Computed properties of Nb3V3Ru2 (R3m)

The starting structure is that of V3Ru (Fm-3m), with half of the V replaced by Nb in one ordered arrangement.

Method
Quantum ESPRESSO relaxed the cell in PBE, with GBRV 1.5 ultrasoft PBE pseudopotentials, cutoffs of 40 Ry for the orbitals and 320 Ry for the density, and Gaussian smearing of 0.1 eV. A copy was also relaxed with the machine-learned potential PET-OMat-S.

Computing times, on virtual CPUs of a shared server
Method | k-points | One run
PBE (Quantum ESPRESSO) | 10×10×10 | 4.5 min on 8 CPUs
r2SCAN+rVV10 (VASP) | 10×10×10 | not given
PET-OMat-S | n/a | under 1 s on 1 CPU
One run is the wall time to compute the 8-atom cell from scratch, at fixed geometry with those k-points, plus any analysis of its bands, orbitals and charges, which differs between methods.

The density of states is a broadened average over interpolated bands, and can be 20% or more from the value at the Fermi level itself.

Structure
data_Nb3V3Ru2
_symmetry_space_group_name_H-M 'R3m'
_symmetry_Int_Tables_number 160
_cell_length_a 4.409
_cell_length_b 4.409
_cell_length_c 21.639
_cell_angle_alpha 90
_cell_angle_beta 90
_cell_angle_gamma 120
loop_
_atom_site_label
_atom_site_fract_x
_atom_site_fract_y
_atom_site_fract_z
V1 0 0 0.3749
V2 0 0 0.7484
V3 0 0 0.2519
Nb1 0 0 0.1231
Nb2 0 0 0.8751
Nb3 0 0 0.6268
Ru1 0 0 0.0014
Ru2 0 0 0.4983

Stability
At 0 K, PET-OMat-S finds no imaginary vibration in a supercell of 32 atoms.

Properties
Property | PBE | PET-OMat-S
Formation energy (eV/atom) | −0.202 | −0.180
Volume per atom (Å³) | 15.18 | 15.30
Bulk modulus (GPa) | n/a | 210
Density of states at E_F (states/eV per atom) | 0.66 | n/a

It has no band gap in PBE.